Computed properties of LuHfNO2 (Imma)

LuHfNO2 was derived from LuTiNO2 (Imma; itself made from LaTiNO2 by substitution) by replacing Ti by Hf.

How was it computed?
We optimised the atoms and lattice with plane-wave r2SCAN in VASP, keeping the symmetry. We then ran the hybrid HSE06 (VASP) on the result. For comparison we relaxed it with PBEsol (VASP).

Computing times, on virtual CPUs of a shared Intel Xeon server
Method | k-points | One run
r2SCAN (VASP) | 7×7×7 | 4 min on 4 CPUs
PBEsol (VASP) | 7×7×7 | 3.2 min on 2 CPUs
mBJ (VASP) | 7×7×7 | 12 min on 2 CPUs
TASK (VASP) | 7×7×7 | 29 min on 2 CPUs
HSE06 (VASP) | 3×3×3 | 12 min on 16 CPUs
B1WC (VASP) | 3×3×3 | 11 min on 16 CPUs
One run is the wall time to compute the 10-atom cell from scratch, at fixed geometry with those k-points, plus any analysis of its bands, orbitals and charges, which differs between methods. Semilocal runs correct the energies, forces and stresses of HSE06 (VASP) and B1WC (VASP) for a coarse k-mesh, and a single run's time leaves them out.

A machine-learned potential finds that this structure, once disturbed, distorts and gains at least 19 meV per atom. Optical values are for the mean permittivity over polarisations, from direct transitions, broadened by 0.1 eV or more, and lack excitons, local fields and phonons. They have a k-mesh of their own (10×10×10), which can leave them a few per cent off. For HSE06 they come from the transitions of r2SCAN, all moved by the difference between the direct gaps, which can jump by a few tenths of an eV where that gap changes its k-point or its bands. The onset of absorption is not the band gap. In tests on known crystals, it was typically 23% too low in PBEsol and 8% too low in r2SCAN, but 9% too high with the hybrid HSE06. In tests on transparent crystals, the index at 589 nm was typically 11% too high in PBEsol and 6% too high in r2SCAN, and 3 or 4% off with the hybrid HSE06. The HSE06 k-mesh is coarse, which can put its gap about 0.05 eV off.

Where are the atoms?
{"space_group": "Imma (No. 74)", "abc_angstrom": [5.603, 8.146, 5.546], "angles": [90, 90, 90], "sites": [["N", "4e", 0, 0.25, 0.6299], ["O", "8g", 0.25, 0.0775, 0.25], ["Hf", "4b", 0, 0, 0.5], ["Lu", "4e", 0, 0.25, 0.0257]]}

Lu has 1 N at 2.19 and 4 O at 2.34 Å; Hf has 2 N at 2.16 and 4 O at 2.07 Å.

What does the calculation predict?
Property | r2SCAN | HSE06 | PBEsol
Band gap (eV) | 1.19 | 1.79 | 0.70
Formation energy (eV/atom) | −3.022 | n/a | −2.803
Volume per atom (Å³) | 12.66 | n/a | 12.52
Onset of strong absorption (10 per μm), in eV | 3.40 | 3.91 | 2.96
Reflectance at 589 nm (%) | 19.5 | 18.0 | 23.0
Refractive index at 589 nm | 2.58 | 2.48 | 2.84

In r2SCAN the gap is direct; the valence edge is mainly N p. mBJ in the program VASP disagrees on the band gap, giving 2.27 eV.

What is known of its stability?
At 0 K, the machine-learned potential MACE-MPA-0 finds it unstable against strain.